Relaxed structures: AuSbTe2

In AuSbTe2, every Au atom was replaced by Cu or Ag. Each began in the structure of AuSbTe2, and the atoms and the lattice relaxed within its symmetry.

AuSbTe2 (Cmmm), relaxed in vdW-DF3-opt1 (Quantum ESPRESSO):
{"group": "Cmmm", "cell": {"a": 5.957, "b": 8.444, "c": 4.257}, "sites": [["Au", "2a", 0, 0, 0], ["Sb", "2b", 0, 0.5, 0], ["Te", "4j", 0, 0.2333, 0.5]]}

AuSbTe2 (Cmmm), relaxed in HSE06 (VASP):
{"group": "Cmmm", "cell": {"a": 5.863, "b": 8.463, "c": 4.32}, "sites": [["Au", "2a", 0, 0, 0], ["Sb", "2b", 0, 0.5, 0], ["Te", "4j", 0, 0.2408, 0.5]]}

AuSbTe2 (Cmmm), relaxed in WC (SIESTA):
{"group": "Cmmm", "cell": {"a": 5.934, "b": 8.415, "c": 4.237}, "sites": [["Au", "2a", 0, 0, 0], ["Sb", "2b", 0, 0.5, 0], ["Te", "4j", 0, 0.23, 0.5]]}

CuSbTe2 (Cmmm), relaxed in vdW-DF3-opt1 (Quantum ESPRESSO):
{"group": "Cmmm", "cell": {"a": 5.872, "b": 8.368, "c": 4.056}, "sites": [["Cu", "2a", 0, 0, 0], ["Sb", "2b", 0, 0.5, 0], ["Te", "4j", 0, 0.2194, 0.5]]}

CuSbTe2 (Cmmm), relaxed in r2SCAN (VASP):
{"group": "Cmmm", "cell": {"a": 5.923, "b": 8.33, "c": 4.132}, "sites": [["Cu", "2a", 0, 0, 0], ["Sb", "2b", 0, 0.5, 0], ["Te", "4j", 0, 0.2245, 0.5]]}

CuSbTe2 (Cmmm), relaxed in HSE06 (VASP):
{"group": "Cmmm", "cell": {"a": 5.835, "b": 8.309, "c": 4.204}, "sites": [["Cu", "2a", 0, 0, 0], ["Sb", "2b", 0, 0.5, 0], ["Te", "4j", 0, 0.2327, 0.5]]}

CuSbTe2 (Cmmm), relaxed in WC (SIESTA):
{"group": "Cmmm", "cell": {"a": 5.848, "b": 8.42, "c": 4.017}, "sites": [["Cu", "2a", 0, 0, 0], ["Sb", "2b", 0, 0.5, 0], ["Te", "4j", 0, 0.2164, 0.5]]}

AgSbTe2 (Cmmm), relaxed in PBEsol (VASP):
{"group": "Cmmm", "cell": {"a": 5.975, "b": 8.369, "c": 4.271}, "sites": [["Ag", "2a", 0, 0, 0], ["Sb", "2b", 0, 0.5, 0], ["Te", "4j", 0, 0.2374, 0.5]]}

AgSbTe2 (Cmmm), relaxed in vdW-DF3-opt1 (Quantum ESPRESSO):
{"group": "Cmmm", "cell": {"a": 6.021, "b": 8.446, "c": 4.301}, "sites": [["Ag", "2a", 0, 0, 0], ["Sb", "2b", 0, 0.5, 0], ["Te", "4j", 0, 0.2388, 0.5]]}

AgSbTe2 (Cmmm), relaxed in r2SCAN (VASP):
{"group": "Cmmm", "cell": {"a": 6.028, "b": 8.562, "c": 4.34}, "sites": [["Ag", "2a", 0, 0, 0], ["Sb", "2b", 0, 0.5, 0], ["Te", "4j", 0, 0.2439, 0.5]]}

AgSbTe2 (Cmmm), relaxed in HSE06 (VASP):
{"group": "Cmmm", "cell": {"a": 5.945, "b": 8.61, "c": 4.348}, "sites": [["Ag", "2a", 0, 0, 0], ["Sb", "2b", 0, 0.5, 0], ["Te", "4j", 0, 0.2491, 0.5]]}

AgSbTe2 (Cmmm), held on the lattice of AuSbTe2, relaxed in PBEsol (VASP):
{"group": "Cmmm", "cell": {"a": 5.912, "b": 8.378, "c": 4.217}, "sites": [["Ag", "2a", 0, 0, 0], ["Sb", "2b", 0, 0.5, 0], ["Te", "4j", 0, 0.2365, 0.5]]}

AgSbTe2 (Cmmm), held on the lattice of AuSbTe2, relaxed in vdW-DF3-opt1 (Quantum ESPRESSO):
{"group": "Cmmm", "cell": {"a": 5.957, "b": 8.442, "c": 4.258}, "sites": [["Ag", "2a", 0, 0, 0], ["Sb", "2b", 0, 0.5, 0], ["Te", "4j", 0, 0.2382, 0.5]]}

AgSbTe2 (Cmmm), held on the lattice of AuSbTe2, relaxed in r2SCAN (VASP):
{"group": "Cmmm", "cell": {"a": 5.96, "b": 8.487, "c": 4.278}, "sites": [["Ag", "2a", 0, 0, 0], ["Sb", "2b", 0, 0.5, 0], ["Te", "4j", 0, 0.2422, 0.5]]}

AgSbTe2 (Cmmm), held on the lattice of AuSbTe2, relaxed in HSE06 (VASP):
{"group": "Cmmm", "cell": {"a": 5.863, "b": 8.464, "c": 4.32}, "sites": [["Ag", "2a", 0, 0, 0], ["Sb", "2b", 0, 0.5, 0], ["Te", "4j", 0, 0.2469, 0.5]]}
